Computed properties of Y2TiIrSi2 (P-4m2)

This crystal was built from Y2TiCoSi2 (P-4m2) by replacing Co by Ir.

Method
Structure relaxed by r2SCAN in the program VASP. Also run on that structure: the hybrid HSE06 (VASP) and PBEsol+SOC (VASP). Relaxed separately: PBEsol (VASP).

Computing times, on virtual CPUs of a shared Intel Xeon server
Method | k-points | One run
r2SCAN (VASP) | 9×9×5 | not given
r2SCAN (GPAW) | 9×9×5 | 2.6 min on 8 CPUs
PBEsol (VASP) | 9×9×5 | not given
PBEsol+SOC (VASP) | 9×9×5 | not given
revTPSS (VASP) | 9×9×5 | not given
OFR2 (VASP) | 9×9×5 | not given
HSE06 (VASP) | 8×8×4 | not given
PBEsol+DMFT (w2dynamics) | 10×10×6 | not given
One run is the wall time to compute the 6-atom cell from scratch, at fixed geometry with those k-points, plus any analysis of its bands, orbitals and charges, which differs between methods. HSE06 (VASP) takes its exact exchange from every second k-point along each axis. DMFT's k-points and times are for primitive cells, which can have fewer atoms, and one run covers its bands and all the iterations of its loop.

r2SCAN tends to overstate a metal's moments. HSE06 tends to make a metal's bands too wide and its moments too large, so a GGA is often nearer to measurement. The density of states is a broadened average over interpolated bands, and can be 20% or more from the value at the Fermi level itself. The spins were started parallel, and another order may lie lower.

Structure
data_Y2TiIrSi2
_symmetry_space_group_name_H-M 'P-4m2'
_symmetry_Int_Tables_number 115
_cell_length_a 3.991
_cell_length_b 3.991
_cell_length_c 7.309
_cell_angle_alpha 90
_cell_angle_beta 90
_cell_angle_gamma 90
loop_
_atom_site_label
_atom_site_fract_x
_atom_site_fract_y
_atom_site_fract_z
Si1 0.5 0 0.2207
Ti1 0 0 0
Ir1 0.5 0.5 0
Y1 0 0.5 0.3421

Stability
At 0 K, the machine-learned potential PET-OMat-S finds no imaginary vibration in a supercell of 24 atoms.

Properties
Property | Method and value
Formation energy (eV/atom) | r2SCAN gives −0.958, PBEsol gives −0.913
Spin moment per atom (μB) | r2SCAN gives 0.24, HSE06 gives 0.24, PBEsol gives 0.13, PBEsol+SOC gives 0.15
Volume per atom (Å³) | r2SCAN gives 19.40, PBEsol gives 18.79
Density of states at E_F (states/eV per atom) | r2SCAN gives 0.45, HSE06 gives 0.26, PBEsol gives 0.90, PBEsol+SOC gives 0.89

It has no band gap in r2SCAN. It has none in HSE06 either. LDA in the program GPAW disagrees on the density of states at E_F, giving 1.14 states/eV per atom. Dynamical mean-field theory (PBEsol+DMFT in w2dynamics; U = 3.7 eV and J = 0.57 eV on Ti d) describes the paramagnet at 600 K. Such results depend on U and J. The paramagnet is a Fermi liquid. It has a mass enhancement of 1.0 and no large unscreened d moment.